Relaxed structures: CaHg

In CaHg, every Hg atom was replaced by Pd, Cd or Tl. Each began in the structure of CaHg, and the atoms and the lattice relaxed within its symmetry.

CaHg (Pm-3m), relaxed in optB88-vdW (CP2K):
{"group": "Pm-3m", "cell": {"a": 3.774}, "sites": [["Ca", "1a", 0, 0, 0], ["Hg", "1b", 0.5, 0.5, 0.5]]}

CaPd (Pm-3m), relaxed in PBEsol (Quantum ESPRESSO):
{"group": "Pm-3m", "cell": {"a": 3.464}, "sites": [["Ca", "1a", 0, 0, 0], ["Pd", "1b", 0.5, 0.5, 0.5]]}

CaPd (Pm-3m), relaxed in optB88-vdW (CP2K):
{"group": "Pm-3m", "cell": {"a": 3.514}, "sites": [["Ca", "1a", 0, 0, 0], ["Pd", "1b", 0.5, 0.5, 0.5]]}

CaCd (Pm-3m), relaxed in optB88-vdW (CP2K):
{"group": "Pm-3m", "cell": {"a": 3.814}, "sites": [["Ca", "1a", 0, 0, 0], ["Cd", "1b", 0.5, 0.5, 0.5]]}

CaTl (Pm-3m), relaxed in optB88-vdW (CP2K):
{"group": "Pm-3m", "cell": {"a": 3.863}, "sites": [["Ca", "1a", 0, 0, 0], ["Tl", "1b", 0.5, 0.5, 0.5]]}

CaTl (Pm-3m), held on the lattice of CaHg, relaxed in PBEsol (Quantum ESPRESSO):
{"group": "Pm-3m", "cell": {"a": 3.718}, "sites": [["Ca", "1a", 0, 0, 0], ["Tl", "1b", 0.5, 0.5, 0.5]]}

CaTl (Pm-3m), held on the lattice of CaHg, relaxed in optB88-vdW (CP2K):
{"group": "Pm-3m", "cell": {"a": 3.774}, "sites": [["Ca", "1a", 0, 0, 0], ["Tl", "1b", 0.5, 0.5, 0.5]]}
